Relaxed structures: RuIr

In RuIr, every Ir atom was replaced by Mo or Rh. Each began in the structure of RuIr, and the atoms and the lattice relaxed within its symmetry.

RuIr (P-3m1), relaxed in optB88-vdW (CP2K):
{"group": "P-3m1", "cell": {"a": 2.746, "c": 8.74}, "sites": [["Ir", "2d", "1/3", "2/3", 0.1298], ["Ru", "2d", "1/3", "2/3", 0.6206]]}

RuMo (P-3m1), unstable to distortion according to a learned potential, relaxed in r2SCAN (our DFT code):
{"group": "P-3m1", "cell": {"a": 2.748, "c": 8.961}, "sites": [["Mo", "2d", "1/3", "2/3", 0.1384], ["Ru", "2d", "1/3", "2/3", 0.6226]]}

RuMo (P-3m1), unstable to distortion according to a learned potential, relaxed in optB88-vdW (CP2K):
{"group": "P-3m1", "cell": {"a": 2.776, "c": 9.037}, "sites": [["Mo", "2d", "1/3", "2/3", 0.1376], ["Ru", "2d", "1/3", "2/3", 0.6225]]}

RuRh (P-3m1), relaxed in optB88-vdW (CP2K):
{"group": "P-3m1", "cell": {"a": 2.74, "c": 8.702}, "sites": [["Rh", "2d", "1/3", "2/3", 0.1299], ["Ru", "2d", "1/3", "2/3", 0.6202]]}

RuMo (P-3m1), held on the lattice of RuIr, relaxed in r2SCAN (our DFT code):
{"group": "P-3m1", "cell": {"a": 2.72, "c": 8.657}, "sites": [["Mo", "2d", "1/3", "2/3", 0.1369], ["Ru", "2d", "1/3", "2/3", 0.6226]]}

RuMo (P-3m1), held on the lattice of RuIr, relaxed in optB88-vdW (CP2K):
{"group": "P-3m1", "cell": {"a": 2.746, "c": 8.74}, "sites": [["Mo", "2d", "1/3", "2/3", 0.136], ["Ru", "2d", "1/3", "2/3", 0.6224]]}
